Crystal record: NiPdAg4 (Pmmm)

This crystal was derived from PtPdAg4 (Pmmm) by replacing Pt by Ni.

How was it computed?
Structure relaxed by r2SCAN in our DFT code. Relaxed separately: the hybrid HSE06 (our DFT code) and PBEsol (our DFT code).

Computing times, on virtual CPUs of a shared AMD EPYC server
Method | k-points | One run
r2SCAN (our DFT code) | 13×9×5 | 54 s on 1 CPU
PBEsol (our DFT code) | 13×9×5 | 33 s on 1 CPU
r2SCAN (our DFT code, second run) | 13×9×5 | 42 s on 1 CPU
HSE06 (our DFT code) | 11×7×4 | 56 s on 4 CPUs
RPA@r2SCAN (VASP) | n/a | not given
PBEsol+DMFT (w2dynamics) | 12×10×4 | not given
One run is the wall time to compute the 6-atom cell from scratch, at fixed geometry with those k-points, plus any analysis of its bands, orbitals and charges, which differs between methods. The RPA's time for a cell covers about twenty starts of its program, on the primitive cell and several k-meshes, which count as one run. DMFT's k-points and times are for primitive cells, which can have fewer atoms, and one run covers its bands and all the iterations of its loop.

The properties listed below are for a state with no moment on Ni. HSE06 tends to make a metal's bands too wide and its moments too large, so a GGA is often nearer to measurement. The density of states is a broadened average over interpolated bands, and can be 20% or more from the value at the Fermi level itself.

Where are the atoms?
The crystal is orthorhombic (Pmmm). Its primitive cell in POSCAR format:
NiPdAg4
1.0
2.8198 0 0
0 3.9202 0
0 0 8.4953
Pd Ag Ni
1 4 1
Direct
0 0 0
0 0 0.3424
0 0 0.6576
0.5 0.5 0.1705
0.5 0.5 0.8295
0.5 0.5 0.5

What does the calculation predict?
Property | r2SCAN | HSE06 | PBEsol
Formation energy (eV/atom) | 0.100 | 0.093 | 0.089
Volume per atom (Å³) | 15.65 | 15.93 | 15.19
Bulk modulus (GPa) | n/a | 113 | 146
Density of states at E_F (states/eV per atom) | 0.46 | 0.29 | 0.49
Shear modulus (GPa) | n/a | 36 | 44
Debye temperature from elasticity (K) | n/a | 248 | 272

It has no band gap in r2SCAN. It has none in HSE06 either. The machine-learned potential SevenNet-0 disagrees on the shear modulus, giving 19 GPa. Dynamical mean-field theory (PBEsol+DMFT in w2dynamics; U = 8.5 eV and J = 0.93 eV on Ni d) describes the paramagnet at 600 K. Such results depend on U and J. The paramagnet is a Fermi liquid. It has a mass enhancement of 2.2 and no large unscreened d moment.

What is known of its stability?
At 0 K, r2SCAN finds no imaginary vibration at the zone centre, though the machine-learned potential SevenNet-0 finds it unstable, with imaginary vibration in a supercell of 48 atoms (down to 65i cm⁻¹). In r2SCAN it is unstable against its elements. The RPA's numerical error is about 5 meV per atom in a crystal with a clear gap and 15 in one without, or at times three times that, so it doesn't resolve smaller differences. Its formation energies count from magnetic elements whose own energies can be 0.1 to 0.2 eV per atom off. In RPA@r2SCAN (VASP), at the r2SCAN geometry, this crystal's formation energy from the elements is 0.082 eV/atom.